Relaxed structures: SbGaTe3

One point defect at a time was put into SbGaTe3: Te vacancy (site 1 of 3); Sb-on-Te antisite (site 2 of 3); Ga-on-Te antisite (site 3 of 3). The perfect cell has 30 atoms. Its lattice was held, and the atoms relaxed.

SbGaTe3 (P-1), relaxed in r2SCAN+D3(BJ):
{"group": "P-1", "cell": {"a": 4.231, "b": 6.888, "c": 11.537, "alpha": 81.29, "beta": 90.0, "gamma": 90.0}, "sites": [["Ga", "2i", 0.2501, 0.9809, 0.2585], ["Sb", "2i", 0.25, 0.5576, 0.8251], ["Te", "2i", 0.2499, 0.8783, 0.634], ["Te", "2i", 0.25, 0.6069, 0.3249], ["Te", "2i", 0.25, 0.2068, 0.055]]}

SbGaTe3 (P-1), relaxed in rVV10:
{"group": "P-1", "cell": {"a": 4.32, "b": 7.021, "c": 11.419, "alpha": 81.9, "beta": 90.0, "gamma": 90.0}, "sites": [["Ga", "2i", 0.2503, 0.9748, 0.2595], ["Sb", "2i", 0.2499, 0.5629, 0.8264], ["Te", "2i", 0.2496, 0.8808, 0.6297], ["Te", "2i", 0.25, 0.6011, 0.3297], ["Te", "2i", 0.2502, 0.2018, 0.0487]]}

A neutral Te vacancy (site 1 of 3) in SbGaTe3 (P-1), 30-atom cell, relaxed in r2SCAN+D3(BJ):
29
Lattice="-6.8873 4.2313 -0.1115 6.8873 8.4627 0.1115 1.9316 -4.2313 -11.374" pbc="T T T"
Te 0.348 -0.979 -11.137
Te 0.433 3.249 -10.783
Te 7.37 3.19 -10.673
Sb -1.341 5.336 -9.531
Sb -1.547 1.179 -9.388
Sb 5.438 5.253 -9.413
Ga 1.575 -1.074 -8.768
Ga 1.599 3.18 -8.453
Ga 1.588 7.429 -8.394
Te -2.893 3.209 -7.876
Te 4.065 3.263 -7.694
Te 4.063 7.421 -7.686
Te 0.534 0.981 -7.322
Te 0.412 5.288 -7.223
Te 7.387 5.387 -7.194
Te 1.692 7.324 -4.182
Te 1.273 3.082 -3.831
Te -2.079 5.236 -3.691
Te 5.002 5.242 -3.577
Te -1.961 0.967 -3.538
Ga 0.644 9.571 -3.129
Ga 0.371 5.411 -2.879
Sb -4.138 2.728 -2.533
Sb -3.457 7.18 -2.059
Sb 3.473 7.228 -1.911
Ga -0.284 1.999 -1.815
Te -5.222 5.059 -0.671
Te 1.52 5.326 -0.513
Te 1.567 9.332 -0.545

A neutral Te vacancy (site 1 of 3) in SbGaTe3 (P-1), 30-atom cell, relaxed in rVV10:
29
Lattice="-7.0191 4.3201 -0.1664 7.0191 8.6401 0.1664 1.8762 -4.3201 -11.2642" pbc="T T T"
Te 0.276 -0.995 -11.064
Te 0.386 3.313 -10.713
Te 7.457 3.245 -10.557
Sb -1.431 5.452 -9.434
Sb 5.477 5.372 -9.33
Sb -1.657 1.214 -9.242
Ga 1.537 -1.102 -8.611
Ga 1.578 3.242 -8.317
Ga 1.562 7.6 -8.259
Te -3.019 3.302 -7.712
Te 4.085 3.341 -7.517
Te 4.092 7.557 -7.512
Te 0.452 1.008 -7.151
Te 0.344 5.402 -7.079
Te 7.443 5.496 -6.973
Te 1.694 7.473 -4.208
Te 1.303 3.15 -3.878
Te -2.166 5.321 -3.749
Te -2.012 0.944 -3.649
Te 5.027 5.335 -3.601
Ga 0.629 9.875 -3.28
Ga 0.336 5.516 -2.889
Sb -4.203 2.829 -2.577
Sb -3.545 7.353 -2.082
Ga -0.297 1.969 -1.879
Sb 3.494 7.392 -1.888
Te -5.336 5.123 -0.697
Te 1.515 5.417 -0.459
Te 1.587 9.539 -0.506

A neutral Sb-on-Te antisite (site 2 of 3) in SbGaTe3 (P-1), 30-atom cell, relaxed in r2SCAN+D3(BJ):
30
Lattice="-6.8873 4.2313 -0.1115 6.8873 8.4627 0.1115 1.9316 -4.2313 -11.374" pbc="T T T"
Te 0.47 -1.107 -10.875
Te 0.378 3.155 -10.772
Te 7.379 3.208 -10.748
Sb 5.58 5.278 -9.491
Sb -1.58 1.135 -9.314
Sb -1.57 5.177 -9.31
Ga 1.629 -1.046 -8.512
Ga 1.564 7.385 -8.473
Ga 1.54 3.146 -8.438
Sb -2.844 3.159 -7.655
Te 4.005 3.192 -7.699
Te 4.018 7.353 -7.696
Te 0.381 1.019 -7.242
Te 0.394 5.29 -7.234
Te 7.285 5.284 -7.189
Te -5.334 3.192 -4.244
Te 1.556 3.185 -4.132
Te 1.545 7.415 -4.13
Te -2.1 1.074 -3.71
Te -2.092 5.29 -3.697
Te 4.801 5.316 -3.593
Ga 0.352 1.073 -2.947
Ga 0.363 5.291 -2.931
Ga 0.373 9.54 -2.942
Sb -3.523 3.204 -1.981
Sb 3.374 3.179 -1.887
Sb 3.382 7.407 -1.9
Te -5.357 5.305 -0.713
Te 1.516 5.307 -0.585
Te 1.489 9.534 -0.571

A neutral Sb-on-Te antisite (site 2 of 3) in SbGaTe3 (P-1), 30-atom cell, relaxed in rVV10:
30
Lattice="-7.0191 4.3201 -0.1664 7.0191 8.6401 0.1664 1.8762 -4.3201 -11.2642" pbc="T T T"
Te 0.435 -1.135 -10.837
Te 0.346 3.223 -10.739
Te 7.48 3.276 -10.654
Sb 5.63 5.386 -9.351
Sb -1.654 1.151 -9.242
Sb -1.638 5.286 -9.243
Ga 1.634 -1.071 -8.404
Ga 1.556 7.535 -8.362
Ga 1.54 3.208 -8.34
Sb -2.931 3.223 -7.536
Te 4.045 3.259 -7.53
Te 4.054 7.504 -7.521
Te 0.336 1.044 -7.118
Te 0.351 5.392 -7.112
Te 7.369 5.387 -7.003
Te -5.476 3.26 -4.315
Te 1.547 3.255 -4.147
Te 1.537 7.575 -4.143
Te -2.2 1.098 -3.771
Te -2.187 5.405 -3.765
Te 4.838 5.431 -3.599
Ga 0.296 1.098 -2.95
Ga 0.308 5.406 -2.931
Ga 0.32 9.742 -2.936
Sb -3.638 3.275 -1.994
Sb 3.39 3.247 -1.85
Sb 3.397 7.557 -1.857
Te -5.512 5.423 -0.698
Te 1.495 5.418 -0.516
Te 1.472 9.742 -0.5

A neutral Ga-on-Te antisite (site 3 of 3) in SbGaTe3 (P-1), 30-atom cell, relaxed in r2SCAN+D3(BJ):
30
Lattice="-6.8873 4.2313 -0.1115 6.8873 8.4627 0.1115 1.9316 -4.2313 -11.374" pbc="T T T"
Ga 1.538 3.184 -11.339
Te 0.303 -1.163 -10.814
Te 7.198 3.098 -10.702
Sb 5.474 5.228 -9.478
Sb -1.563 5.334 -9.387
Sb -1.711 0.972 -9.283
Ga 1.572 3.157 -8.842
Ga 1.466 -1.06 -8.442
Ga 1.497 7.392 -8.434
Te 3.97 3.009 -7.685
Te -2.972 3.117 -7.679
Te 4.005 7.361 -7.65
Te 0.406 1.165 -7.368
Te 0.472 5.148 -7.332
Te 7.203 5.271 -7.122
Te -5.375 3.293 -4.303
Te 1.427 3.126 -4.233
Te 1.485 7.341 -4.203
Te -2.181 1.043 -3.63
Te 4.78 5.212 -3.405
Te -2.103 5.501 -3.388
Ga 0.454 9.578 -3.093
Ga 0.49 5.146 -2.951
Ga 0.314 1.153 -2.922
Sb -3.656 3.44 -1.953
Sb 3.325 7.528 -1.907
Sb -2.677 7.529 -1.506
Te -5.506 5.255 -0.65
Te 1.296 9.48 -0.586
Te 1.157 5.333 -0.437

A neutral Ga-on-Te antisite (site 3 of 3) in SbGaTe3 (P-1), 30-atom cell, relaxed in rVV10:
30
Lattice="-7.0191 4.3201 -0.1664 7.0191 8.6401 0.1664 1.8762 -4.3201 -11.2642" pbc="T T T"
Ga 1.345 3.235 -11.248
Te 0.266 -1.178 -10.749
Te 7.278 3.17 -10.598
Sb 5.509 5.334 -9.328
Sb -1.687 5.459 -9.288
Sb -1.796 0.927 -9.187
Ga 1.488 3.208 -8.693
Ga 1.446 -1.075 -8.3
Ga 1.455 7.524 -8.299
Te -3.064 3.177 -7.578
Te 3.956 3.103 -7.519
Te 4.014 7.475 -7.442
Te 0.316 1.165 -7.178
Te 0.342 5.25 -7.161
Te 7.249 5.386 -6.932
Te -5.479 3.372 -4.375
Te 1.544 3.2 -4.233
Te 1.518 7.531 -4.244
Te -2.219 1.092 -3.688
Te 4.84 5.348 -3.452
Te -2.15 5.588 -3.535
Ga 0.424 9.797 -3.091
Ga 0.491 5.277 -2.998
Ga 0.322 1.194 -2.908
Sb -3.68 3.491 -2.012
Sb 3.367 7.676 -1.875
Sb -2.888 7.648 -1.628
Te -5.548 5.411 -0.641
Te 1.283 9.675 -0.524
Te 1.18 5.463 -0.427
